Relaxed structures: TaAu5

In TaAu5, every Au atom was replaced by Ni, Ag, Pt or Hg. Each began in the structure of TaAu5, and the atoms and the lattice relaxed within its symmetry.

TaAu5 (P4/mmm), relaxed in PBEsol (VASP):
{"group": "P4/mmm", "cell": {"a": 2.917, "c": 11.985}, "sites": [["Au", "1d", 0.5, 0.5, 0.5], ["Au", "2g", 0, 0, 0.3332], ["Au", "2h", 0.5, 0.5, 0.1621], ["Ta", "1a", 0, 0, 0]]}

TaAu5 (P4/mmm), relaxed in TM (VASP):
{"group": "P4/mmm", "cell": {"a": 2.919, "c": 12.049}, "sites": [["Au", "1d", 0.5, 0.5, 0.5], ["Au", "2g", 0, 0, 0.3331], ["Au", "2h", 0.5, 0.5, 0.1627], ["Ta", "1a", 0, 0, 0]]}

TaNi5 (P4/mmm), spin-polarized, unstable to distortion according to a learned potential, relaxed in r2SCAN (VASP):
{"group": "P4/mmm", "cell": {"a": 3.07, "c": 7.557}, "sites": [["Ni", "1d", 0.5, 0.5, 0.5], ["Ni", "2g", 0, 0, 0.3404], ["Ni", "2h", 0.5, 0.5, 0.1762], ["Ta", "1a", 0, 0, 0]]}

TaAg5 (P4/mmm), relaxed in r2SCAN (VASP):
{"group": "P4/mmm", "cell": {"a": 2.865, "c": 12.63}, "sites": [["Ag", "1d", 0.5, 0.5, 0.5], ["Ag", "2g", 0, 0, 0.3354], ["Ag", "2h", 0.5, 0.5, 0.1692], ["Ta", "1a", 0, 0, 0]]}

TaPt5 (P4/mmm), relaxed in PBEsol (VASP):
{"group": "P4/mmm", "cell": {"a": 2.779, "c": 11.93}, "sites": [["Pt", "1d", 0.5, 0.5, 0.5], ["Pt", "2g", 0, 0, 0.3361], ["Pt", "2h", 0.5, 0.5, 0.1629], ["Ta", "1a", 0, 0, 0]]}

TaPt5 (P4/mmm), relaxed in r2SCAN (VASP):
{"group": "P4/mmm", "cell": {"a": 2.796, "c": 12.032}, "sites": [["Pt", "1d", 0.5, 0.5, 0.5], ["Pt", "2g", 0, 0, 0.3359], ["Pt", "2h", 0.5, 0.5, 0.162], ["Ta", "1a", 0, 0, 0]]}

TaHg5 (P4/mmm), unstable to distortion according to a learned potential, relaxed in TM (VASP):
{"group": "P4/mmm", "cell": {"a": 2.991, "c": 14.106}, "sites": [["Hg", "1d", 0.5, 0.5, 0.5], ["Hg", "2g", 0, 0, 0.3232], ["Hg", "2h", 0.5, 0.5, 0.1495], ["Ta", "1a", 0, 0, 0]]}

TaHg5 (P4/mmm), unstable to distortion according to a learned potential, relaxed in r2SCAN (VASP) (doubtful: it relaxed to a cell whose proportions differ from the given one's by over 8%):
{"group": "P4/mmm", "cell": {"a": 2.971, "c": 15.848}, "sites": [["Hg", "1d", 0.5, 0.5, 0.5], ["Hg", "2g", 0, 0, 0.3157], ["Hg", "2h", 0.5, 0.5, 0.1343], ["Ta", "1a", 0, 0, 0]]}

TaHg5 (P4/mmm), held on the lattice of TaAu5, relaxed in PBEsol (VASP):
{"group": "P4/mmm", "cell": {"a": 2.917, "c": 11.988}, "sites": [["Hg", "1d", 0.5, 0.5, 0.5], ["Hg", "2g", 0, 0, 0.3305], ["Hg", "2h", 0.5, 0.5, 0.1608], ["Ta", "1a", 0, 0, 0]]}

TaHg5 (P4/mmm), held on the lattice of TaAu5, relaxed in r2SCAN (VASP):
{"group": "P4/mmm", "cell": {"a": 2.949, "c": 12.087}, "sites": [["Hg", "1d", 0.5, 0.5, 0.5], ["Hg", "2g", 0, 0, 0.3302], ["Hg", "2h", 0.5, 0.5, 0.1601], ["Ta", "1a", 0, 0, 0]]}
